Relaxed structures: TiS2

In TiS2, one Ti atom in 16 was replaced by Y, La or Er. All runs used one cell of 48 atoms, in which the atoms and the lattice relaxed.

TiS2 (Fd-3m), relaxed in vdW-DF3-opt2 (Quantum ESPRESSO):
{"group": "Fd-3m", "origin": 2, "cell": {"a": 9.68}, "sites": [["S", "32e", 0, 0, 0.25], ["Ti", "16d", 0, 0, 0.5]]}

Y substituting for Ti in TiS2 (Fd-3m), 1 in 16, relaxed in PBEsol (our DFT code):
{"group": "R-3m", "cell": {"a": 13.619, "c": 17.131}, "sites": [["S", "6c", 0, 0, 0.2549], ["S", "18h", 0.0038, 0.5019, 0.7542], ["S", "18h", 0.0838, 0.1675, 0.4181], ["S", "18h", 0.0873, 0.1746, 0.9017], ["S", "36i", 0.0013, 0.2538, 0.2523], ["Ti", "9e", 0, 0.5, 0], ["Ti", "18g", 0, 0.2499, 0.5], ["Ti", "18h", 0.0828, 0.1657, 0.1728], ["Y", "3a", 0, 0, 0]]}

Y substituting for Ti in TiS2 (Fd-3m), 1 in 16, relaxed in r2SCAN (VASP):
{"group": "R-3m", "cell": {"a": 13.879, "c": 17.438}, "sites": [["S", "6c", 0, 0, 0.2526], ["S", "18h", 0.0034, 0.5017, 0.7564], ["S", "18h", 0.0854, 0.1707, 0.419], ["S", "18h", 0.0856, 0.1712, 0.9013], ["S", "36i", 0.0046, 0.255, 0.2515], ["Ti", "9e", 0, 0.5, 0], ["Ti", "18g", 0, 0.2503, 0.5], ["Ti", "18h", 0.0826, 0.1652, 0.1724], ["Y", "3a", 0, 0, 0]]}

Y substituting for Ti in TiS2 (Fd-3m), 1 in 16, relaxed in HSE06 (our DFT code):
{"group": "R-3m", "cell": {"a": 13.82, "c": 17.444}, "sites": [["S", "6c", 0, 0, 0.2526], ["S", "18h", 0.003, 0.5015, 0.7569], ["S", "18h", 0.0854, 0.1708, 0.4188], ["S", "18h", 0.0855, 0.1709, 0.9008], ["S", "36i", 0.005, 0.2552, 0.2514], ["Ti", "9e", 0, 0.5, 0], ["Ti", "18g", 0, 0.2502, 0.5], ["Ti", "18h", 0.0825, 0.165, 0.1726], ["Y", "3a", 0, 0, 0]]}

La substituting for Ti in TiS2 (Fd-3m), 1 in 16, relaxed in PBEsol (our DFT code):
{"group": "R-3m", "cell": {"a": 13.61, "c": 17.454}, "sites": [["La", "3a", 0, 0, 0], ["S", "6c", 0, 0, 0.2594], ["S", "18h", 0.0073, 0.5036, 0.7575], ["S", "18h", 0.084, 0.1679, 0.419], ["S", "18h", 0.0878, 0.1757, 0.8929], ["S", "36i", 0.0016, 0.2562, 0.2539], ["Ti", "9e", 0, 0.5, 0], ["Ti", "18g", 0, 0.2495, 0.5], ["Ti", "18h", 0.0828, 0.1656, 0.1788]]}

La substituting for Ti in TiS2 (Fd-3m), 1 in 16, relaxed in vdW-DF3-opt2 (Quantum ESPRESSO):
{"group": "R-3m", "cell": {"a": 13.701, "c": 17.517}, "sites": [["La", "3a", 0, 0, 0], ["S", "6c", 0, 0, 0.2588], ["S", "18h", 0.0067, 0.5034, 0.7569], ["S", "18h", 0.084, 0.168, 0.4189], ["S", "18h", 0.0881, 0.1763, 0.8936], ["S", "36i", 0.0016, 0.2557, 0.2538], ["Ti", "9e", 0, 0.5, 0], ["Ti", "18g", 0, 0.2497, 0.5], ["Ti", "18h", 0.0828, 0.1656, 0.1781]]}

La substituting for Ti in TiS2 (Fd-3m), 1 in 16, relaxed in r2SCAN (VASP):
{"group": "R-3m", "cell": {"a": 13.873, "c": 17.755}, "sites": [["La", "3a", 0, 0, 0], ["S", "6c", 0, 0, 0.2569], ["S", "18h", 0.0065, 0.5032, 0.7595], ["S", "18h", 0.0856, 0.1711, 0.4199], ["S", "18h", 0.0863, 0.1726, 0.8928], ["S", "36i", 0.0049, 0.2571, 0.2531], ["Ti", "9e", 0, 0.5, 0], ["Ti", "18g", 0, 0.2499, 0.5], ["Ti", "18h", 0.0825, 0.1651, 0.1781]]}

Er substituting for Ti in TiS2 (Fd-3m), 1 in 16, spin-polarized, relaxed in PBEsol (our DFT code):
{"group": "R-3m", "cell": {"a": 13.614, "c": 17.095}, "sites": [["Er", "3a", 0, 0, 0], ["S", "6c", 0, 0, 0.2549], ["S", "18h", 0.0036, 0.5018, 0.754], ["S", "18h", 0.0837, 0.1675, 0.4179], ["S", "18h", 0.0866, 0.1732, 0.9028], ["S", "36i", 0.001, 0.2535, 0.2522], ["Ti", "9e", 0, 0.5, 0], ["Ti", "18g", 0, 0.25, 0.5], ["Ti", "18h", 0.0828, 0.1656, 0.1726]]}
